Relaxed structures: Zr3O

In Zr3O, one O atom in 8 was replaced by H or Se. All runs used one cell of 32 atoms, in which the atoms and the lattice relaxed.

H substituting for O in Zr3O (R-3c), 1 in 8, relaxed in r2SCAN (VASP):
{"group": "R-3", "cell": {"a": 11.319, "c": 15.581}, "sites": [["H", "3b", 0, 0, 0.5], ["O", "3a", 0, 0, 0], ["O", "9d", 0, 0.5, 0.5], ["O", "9e", 0, 0.5, 0], ["Zr", "18f", 0.0005, 0.8313, 0.4174], ["Zr", "18f", 0.0009, 0.6723, 0.2501], ["Zr", "18f", 0.0009, 0.1711, 0.2489], ["Zr", "18f", 0.0055, 0.1672, 0.9167]]}

H substituting for O in Zr3O (R-3c), 1 in 8, relaxed in PBEsol (VASP):
{"group": "R-3", "cell": {"a": 11.188, "c": 15.456}, "sites": [["H", "3b", 0, 0, 0.5], ["O", "3a", 0, 0, 0], ["O", "9d", 0, 0.5, 0.5], ["O", "9e", 0, 0.5, 0], ["Zr", "18f", 0.0002, 0.8315, 0.4171], ["Zr", "18f", 0.0009, 0.1708, 0.249], ["Zr", "18f", 0.001, 0.6718, 0.2501], ["Zr", "18f", 0.0049, 0.1672, 0.9167]]}

Se substituting for O in Zr3O (R-3c), 1 in 8, relaxed in r2SCAN (VASP):
{"group": "R-3", "cell": {"a": 11.409, "c": 15.883}, "sites": [["O", "3a", 0, 0, 0], ["O", "9d", 0, 0.5, 0.5], ["O", "9e", 0, 0.5, 0], ["Se", "3b", 0, 0, 0.5], ["Zr", "18f", 0.0011, 0.8295, 0.7503], ["Zr", "18f", 0.0015, 0.6615, 0.9136], ["Zr", "18f", 0.0058, 0.1816, 0.595], ["Zr", "18f", 0.0115, 0.1704, 0.9187]]}

Se substituting for O in Zr3O (R-3c), 1 in 8, relaxed in PBEsol (VASP):
{"group": "R-3", "cell": {"a": 11.276, "c": 15.758}, "sites": [["O", "3a", 0, 0, 0], ["O", "9d", 0, 0.5, 0.5], ["O", "9e", 0, 0.5, 0], ["Se", "3b", 0, 0, 0.5], ["Zr", "18f", 0.0008, 0.6607, 0.913], ["Zr", "18f", 0.0009, 0.8302, 0.7504], ["Zr", "18f", 0.0072, 0.1832, 0.595], ["Zr", "18f", 0.0117, 0.1706, 0.9187]]}
